Computed properties of NbPtCuNi3 (R3m)

This crystal was modelled from NbPtCu4 (F-43m) by replacing 75% of the Cu by Ni in an ordered pattern.

The geometry is from r2SCAN (VASP, 500 eV cutoff) under symmetry constraints. Values from the machine-learned potential SevenNet-0 follow a separate relaxation.

Computing times, on virtual CPUs of a shared Intel Xeon server
Method | k-points | One run
r2SCAN (VASP) | 10×10×10 | 3.1 min on 4 CPUs
MVS (VASP) | 10×10×10 | 8 min on 2 CPUs
SevenNet-0 | n/a | under 1 s on 1 CPU
One run is the wall time to compute the 6-atom cell from scratch, at fixed geometry with those k-points, plus any analysis of its bands, orbitals and charges, which differs between methods.

The properties listed below are for a state with no moment on Ni. The density of states is a broadened average over interpolated bands, and can be 20% or more from the value at the Fermi level itself. A review of the runs doubts the density of states from r2SCAN (VASP) and MVS (VASP), as the average over energy may be far from the value at the Fermi level itself, and can even change the other way.

The crystal is trigonal (R3m). Its primitive cell in POSCAR format:
NbPtCuNi3
1.0
-2.3462 -2.3578 3.3262
0 -4.7155 0
2.3578 -2.3578 3.3344
Ni Cu Nb Pt
3 1 1 1
Direct
0.373 0.8763 0.3753
0.373 0.3753 0.8763
0.373 0.3753 0.3753
0.8712 0.3763 0.3763
0.0082 0.9973 0.9973
0.7515 0.7495 0.7495

Property | r2SCAN | SevenNet-0
Formation energy (eV/atom) | −0.322 | −0.299
Volume per atom (Å³) | 12.31 | 12.66
Density of states within 0.4 eV of E_F (states/eV per atom) | 0.64 | n/a

It has no band gap in r2SCAN, and the states at the Fermi level are mainly Ni d.

At 0 K, SevenNet-0 finds a vibration that is very soft or unstable.